Ti4RuFe3 (P4/mmm)

The starting structure is a calculated one from the Alexandria database (agm005916651).

How was it computed?
Structure relaxed by r2SCAN in our DFT code. Relaxed separately: PBEsol (our DFT code) and the machine-learned potential SevenNet-0.

Computing times, on virtual CPUs of a shared Intel Xeon server
Method | k-points | One run
r2SCAN (our DFT code) | 14×14×4 | 2.1 min on 1 CPU
r2SCAN (VASP) | 14×14×4 | not given
PBEsol (our DFT code) | 14×14×4 | 64 s on 2 CPUs
mBEEF (VASP) | 14×14×4 | not given
r2SCAN+rVV10 (our DFT code) | 14×14×4 | 81 s on 1 CPU
HSE06 (our DFT code) | 13×13×4 | 72 s on 12 CPUs
SevenNet-0 | n/a | under 1 s on 1 CPU
One run is the wall time to compute the 8-atom cell from scratch, at fixed geometry with those k-points, plus any analysis of its bands, orbitals and charges, which differs between methods.

The properties listed below are for a state with no moment on Fe. The density of states is a broadened average over interpolated bands, and can be 20% or more from the value at the Fermi level itself.

What does the calculation predict?
Property | r2SCAN | PBEsol | SevenNet-0
Formation energy (eV/atom) | −0.376 | −0.533 | −0.532
Volume per atom (Å³) | 13.16 | 12.87 | 13.31
Bulk modulus (GPa) | n/a | 215 | 177
Density of states at E_F (states/eV per atom) | 0.22 | 0.34 | n/a
Shear modulus (GPa) | n/a | 103 | 31
Debye temperature from elasticity (K) | n/a | 527 | 297
Highest phonon at Γ (cm⁻¹) | n/a | 387 | 298

It has no band gap in r2SCAN, and the states at the Fermi level are mainly Ti d and Fe d. It has none in HSE06 either.

What is known of its stability?
At 0 K, PBEsol finds no imaginary vibration at the zone centre, though SevenNet-0 finds it unstable, with imaginary vibration in a supercell of 32 atoms (down to 34i cm⁻¹).

Where are the atoms?
The crystal is tetragonal (P4/mmm). Its primitive cell in POSCAR format:
Ti4RuFe3
1.0
2.9758 0 0
0 2.9758 0
0 0 11.8848
Ti Fe Ru
4 3 1
Direct
0 0 0.1229
0 0 0.8771
0 0 0.3691
0 0 0.6309
0.5 0.5 0
0.5 0.5 0.246
0.5 0.5 0.754
0.5 0.5 0.5